Computed properties of Ta3WCo6 (P1)

Ta3WCo6 was modelled from Ta2Co3 (Fdd2) by replacing 25% of the Ta by W in an ordered pattern.

Method
We optimised the atoms and lattice with plane-wave r2SCAN in our DFT code. We then ran the hybrid HSE06 (our DFT code) on the result. For comparison we relaxed it with PBEsol (our DFT code) and the machine-learned potential PET-OMat-S.

Computing times, on virtual CPUs of a shared AMD EPYC server
Method | k-points | One run
r2SCAN (our DFT code) | 7×7×7 | 3.5 min on 2 CPUs
r2SCAN (VASP) | 7×7×7 | not given
PBEsol (our DFT code) | 7×7×7 | 3 min on 1 CPU
r2SCAN (our DFT code, second run) | 7×7×7 | 3.3 min on 1 CPU
HSE06 (our DFT code) | 7×7×7 | 3.8 min on 8 CPUs
PET-OMat-S | n/a | under 1 s on 1 CPU
One run is the wall time to compute the 10-atom cell from scratch, at fixed geometry with those k-points, plus any analysis of its bands, orbitals and charges, which differs between methods.

The properties listed below are for a state with no moment on Co. HSE06 tends to make a metal's bands too wide and its moments too large, so a GGA is often nearer to measurement. The density of states is a broadened average over interpolated bands, and can be 20% or more from the value at the Fermi level itself. The k-mesh alone can make changes of about 3% in the density of states, so its trend here is hardly resolved.

Properties
Formation energy (eV/atom): r2SCAN gives 0.005, PBEsol gives −0.171, PET-OMat-S gives −0.131
Volume per atom (Å³): r2SCAN gives 12.93, PBEsol gives 12.79, PET-OMat-S gives 13.23
Bulk modulus (GPa): PET-OMat-S gives 230
Density of states within 0.4 eV of E_F (states/eV per atom): r2SCAN gives 0.82, HSE06 gives 0.53, PBEsol gives 0.89

It has no band gap in r2SCAN. It has none in HSE06 either.

Stability
At 0 K, PET-OMat-S finds no imaginary vibration in a supercell of 80 atoms. Its r2SCAN energy of mixing from Ta2Co3 and W2Co3 in the Fdd2 structure is −4 meV/atom.

Structure
The crystal is triclinic (P1). Its primitive cell in extended XYZ format, in Å:
10
Lattice="0.0103 5.878 2.6545 4.1473 0.0059 2.6575 4.1522 5.8826 0.0053" pbc="T T T"
Co 4.158 5.872 4.698
Co 2.066 2.943 0.747
Co 4.611 4.623 2.794
Co 3.712 7.167 2.8
Co 5.758 7.595 4.119
Co 6.679 10.062 4.132
W 4.798 9.392 2.637
Ta 3.522 2.375 2.67
Ta 5.604 6.44 1.326
Ta 2.717 5.306 1.335